Relaxed structures: Ta3Ru2Al

In Ta3Ru2Al, every Ta atom was replaced by Ti, Nb or Mo. Each began in the structure of Ta3Ru2Al, and the atoms and the lattice relaxed within its symmetry.

Ta3Ru2Al (P4/mmm), relaxed in LDA (Quantum ESPRESSO):
{"group": "P4/mmm", "cell": {"a": 2.949, "c": 10.769}, "sites": [["Al", "1b", 0, 0, 0.5], ["Ru", "2g", 0, 0, 0.1478], ["Ta", "1c", 0.5, 0.5, 0], ["Ta", "2h", 0.5, 0.5, 0.3174]]}

Ti3Ru2Al (P4/mmm), relaxed in r2SCAN (our DFT code):
{"group": "P4/mmm", "cell": {"a": 3.103, "c": 9.278}, "sites": [["Al", "1b", 0, 0, 0.5], ["Ru", "2g", 0, 0, 0.1652], ["Ti", "1c", 0.5, 0.5, 0], ["Ti", "2h", 0.5, 0.5, 0.3209]]}

Nb3Ru2Al (P4/mmm), relaxed in LDA (Quantum ESPRESSO):
{"group": "P4/mmm", "cell": {"a": 2.959, "c": 10.693}, "sites": [["Al", "1b", 0, 0, 0.5], ["Nb", "1c", 0.5, 0.5, 0], ["Nb", "2h", 0.5, 0.5, 0.3185], ["Ru", "2g", 0, 0, 0.1479]]}

Nb3Ru2Al (P4/mmm), relaxed in r2SCAN (our DFT code):
{"group": "P4/mmm", "cell": {"a": 3.001, "c": 10.841}, "sites": [["Al", "1b", 0, 0, 0.5], ["Nb", "1c", 0.5, 0.5, 0], ["Nb", "2h", 0.5, 0.5, 0.3178], ["Ru", "2g", 0, 0, 0.1451]]}

Mo3Ru2Al (P4/mmm), relaxed in r2SCAN (our DFT code):
{"group": "P4/mmm", "cell": {"a": 2.786, "c": 11.389}, "sites": [["Al", "1b", 0, 0, 0.5], ["Mo", "1c", 0.5, 0.5, 0], ["Mo", "2h", 0.5, 0.5, 0.3279], ["Ru", "2g", 0, 0, 0.1689]]}

Mo3Ru2Al (P4/mmm), held on the lattice of Ta3Ru2Al, relaxed in PBEsol (our DFT code):
{"group": "P4/mmm", "cell": {"a": 2.97, "c": 10.876}, "sites": [["Al", "1b", 0, 0, 0.5], ["Mo", "1c", 0.5, 0.5, 0], ["Mo", "2h", 0.5, 0.5, 0.3259], ["Ru", "2g", 0, 0, 0.1723]]}

Mo3Ru2Al (P4/mmm), held on the lattice of Ta3Ru2Al, relaxed in r2SCAN (our DFT code):
{"group": "P4/mmm", "cell": {"a": 2.986, "c": 10.926}, "sites": [["Al", "1b", 0, 0, 0.5], ["Mo", "1c", 0.5, 0.5, 0], ["Mo", "2h", 0.5, 0.5, 0.3264], ["Ru", "2g", 0, 0, 0.1729]]}
